Relaxed structures: RbKSe3

In RbKSe3, one Se atom in 18 (site 2 of 4) was replaced by As, Sb or Te. All runs used one cell of 30 atoms, in which the atoms and the lattice relaxed.

RbKSe3 (P1), relaxed in PBEsol (Quantum ESPRESSO):
30
Lattice="-5.3428 -3.7722 7.5479 5.3968 -3.7671 7.5873 0.0325 7.5076 7.5519" pbc="T T T"
K -0.991 -0.006 2.864
Se 1.805 -1.902 3.897
Se -2.253 -0.011 6.197
Rb 1.033 -0.006 6.666
Se -1.732 -1.876 7.636
Se -1.742 1.857 7.644
Se 3.625 -1.9 7.669
Rb 0.909 -3.774 8.78
Rb 0.912 3.744 8.769
Se -3.05 -3.777 10.03
Se 2.322 -0.015 10.044
K -0.962 -0.016 10.426
Se -3.526 -1.875 11.45
Se -3.535 1.844 11.435
Se 1.841 -5.631 11.475
Se 1.833 -1.912 11.46
Se 1.845 1.887 11.464
K -0.901 -3.781 12.57
K 4.471 -0.019 12.585
K -0.897 3.738 12.56
Se -2.224 -0.021 13.76
Se 3.147 3.74 13.774
Rb 1.062 -0.016 14.228
Rb -4.306 3.74 14.203
Se -1.703 -1.887 15.198
Se -1.714 1.846 15.206
Se 3.668 1.875 15.213
Rb 0.938 -3.785 16.342
Se 2.35 -0.026 17.607
K -0.934 -0.027 17.989

As substituting for Se (site 2 of 4) in RbKSe3 (P1), 1 in 18, spin-polarized, relaxed in PBEsol (Quantum ESPRESSO):
30
Lattice="-5.2914 -3.7442 7.5748 5.3976 -3.7866 7.6263 0.0077 7.6305 7.6496" pbc="T T T"
K -0.879 -0.02 2.887
Se -2.351 -0.207 6.54
Rb 1.041 0.074 6.734
Se 3.616 -1.932 7.646
Se -1.791 1.842 7.737
As -1.468 -1.953 7.944
Rb 1.067 -3.886 8.871
Rb 0.853 3.873 8.906
Se -2.879 -3.086 9.545
Se 2.341 -0.02 10.131
K -0.93 0.142 10.584
Se 1.866 1.957 11.443
Se 1.947 -5.65 11.541
Se 1.924 -1.921 11.542
Se -3.472 -1.758 11.513
Se -3.567 1.993 11.478
Se 1.789 5.354 11.968
K -0.972 -3.744 12.515
K 4.457 0.037 12.724
K -0.932 3.739 12.679
Se 3.104 3.942 13.745
Se -2.237 0.122 13.85
Rb -4.319 3.88 14.209
Rb 1.088 0.042 14.277
Se -1.681 -1.767 15.228
Se -1.757 1.992 15.304
Se 3.645 1.951 15.338
Rb 0.765 -3.678 16.562
Se 2.393 0.108 17.723
K -0.92 0.1 18.027

Sb substituting for Se (site 2 of 4) in RbKSe3 (P1), 1 in 18, relaxed in PBEsol (Quantum ESPRESSO):
30
Lattice="-5.3158 -3.5885 7.7451 5.4905 -3.5674 7.863 0.117 7.6177 8.0369" pbc="T T T"
Se 0.887 -0.043 2.287
Se 1.603 -1.582 3.984
K -1.299 0.288 4.772
Rb 1.334 0.186 7.106
Se 4.051 -1.778 7.521
Se -1.602 1.855 7.759
Se -1.731 -1.122 7.853
Rb 1.655 -3.523 8.992
Rb 1.026 4.123 9.059
Sb -1.882 -3.122 9.544
Se 2.469 0.511 10.375
K -0.84 0.494 10.691
Se 1.784 -1.421 11.631
Se -3.515 2.071 11.594
Se 1.912 -5.365 11.727
Se 1.967 2.377 11.784
Se -3.363 -1.327 12.18
K -0.733 -3.234 12.894
K 4.611 0.351 12.91
K -0.769 3.975 12.966
Se -2.372 0.124 13.852
Se 3.457 4.03 14.136
Rb 1.183 0.326 14.605
Rb -4.078 3.831 14.551
Se 3.867 2.058 15.455
Se -1.548 -1.326 15.639
Se -1.244 2.574 15.966
Rb 0.955 -3.364 16.883
Se 2.594 0.476 18.242
K -0.723 0.582 18.588

Te substituting for Se (site 2 of 4) in RbKSe3 (P1), 1 in 18, relaxed in PBEsol (Quantum ESPRESSO):
30
Lattice="-5.3709 -3.7805 7.5729 5.4348 -3.7823 7.6157 0.03 7.5618 7.5937" pbc="T T T"
K -0.995 -0.007 2.884
Se 1.814 -1.9 3.927
Se -2.274 0.106 6.204
Rb 1.063 0.033 6.691
Te -1.736 -1.958 7.748
Se 3.653 -1.92 7.685
Se -1.757 1.931 7.695
Rb 0.938 3.801 8.808
Rb 1.015 -3.86 8.852
Se -3.096 -3.762 10.069
Se 2.341 -0.006 10.076
K -0.951 0.046 10.538
Se 1.878 -5.675 11.545
Se -3.556 -1.862 11.501
Se 1.867 -1.892 11.511
Se -3.568 1.864 11.461
Se 1.867 1.902 11.488
K -0.905 -3.783 12.613
K 4.493 -0.008 12.635
K -0.869 3.711 12.556
Se -2.231 -0.003 13.822
Se 3.154 3.779 13.838
Rb -4.386 3.696 14.214
Rb 1.07 0.009 14.282
Se -1.719 1.891 15.235
Se -1.701 -1.866 15.259
Se 3.69 1.895 15.258
Rb 0.907 -3.754 16.415
Se 2.353 -0.001 17.689
K -0.953 0.016 18.052
